Sc3AgIn2 (P-3m1)

The starting structure is a calculated one from the Alexandria database (agm005714929).

Method
We optimised the atoms and lattice with plane-wave r2SCAN in our DFT code, keeping the symmetry. We then ran the hybrid HSE06 (our DFT code) on the result. For comparison we relaxed it with PBEsol (our DFT code).

Computing times, on virtual CPUs of a shared AMD EPYC server
Method | k-points | One run
r2SCAN (our DFT code) | 8×8×3 | 58 s on 2 CPUs
r2SCAN (VASP) | 8×8×3 | not given
PBEsol (our DFT code) | 8×8×3 | 51 s on 1 CPU
r2SCAN+rVV10 (our DFT code) | 8×8×3 | 45 s on 1 CPU
HSE06 (our DFT code) | 8×8×3 | 66 s on 8 CPUs
HSEsol (our DFT code) | 8×8×3 | 60 s on 8 CPUs
One run is the wall time to compute the 12-atom cell from scratch, at fixed geometry with those k-points, plus any analysis of its bands, orbitals and charges, which differs between methods.

HSE06 tends to make a metal's bands too wide and its moments too large, so a GGA is often nearer to measurement. The density of states is a broadened average over interpolated bands, and can be 20% or more from the value at the Fermi level itself.

Structure
data_Sc3AgIn2
_symmetry_space_group_name_H-M 'P-3m1'
_symmetry_Int_Tables_number 164
_cell_length_a 4.963
_cell_length_b 4.963
_cell_length_c 12.172
_cell_angle_alpha 90
_cell_angle_beta 90
_cell_angle_gamma 120
loop_
_atom_site_label
_atom_site_fract_x
_atom_site_fract_y
_atom_site_fract_z
Sc1 0 0 0.246
Sc2 0.3333 0.6667 0.0813
Sc3 0.6667 0.3333 0.4137
Ag1 0.6667 0.3333 0.1711
In1 0 0 0
In2 0 0 0.5
In3 0.3333 0.6667 0.3269

Properties
Property | Method and value
Formation energy (eV/atom) | r2SCAN gives −0.471, PBEsol gives −0.439
Volume per atom (Å³) | r2SCAN gives 21.64, PBEsol gives 20.98
Bulk modulus (GPa) | PBEsol gives 81
Density of states within 0.4 eV of E_F (states/eV per atom) | r2SCAN gives 0.74, HSE06 gives 0.53, PBEsol gives 0.83
Shear modulus (GPa) | PBEsol gives 29
Debye temperature from elasticity (K) | PBEsol gives 260

It has no band gap in r2SCAN, and the states at the Fermi level are mainly Sc d. It has none in HSE06 or HSEsol either.

Stability
At 0 K, PBEsol finds no imaginary vibration at the zone centre.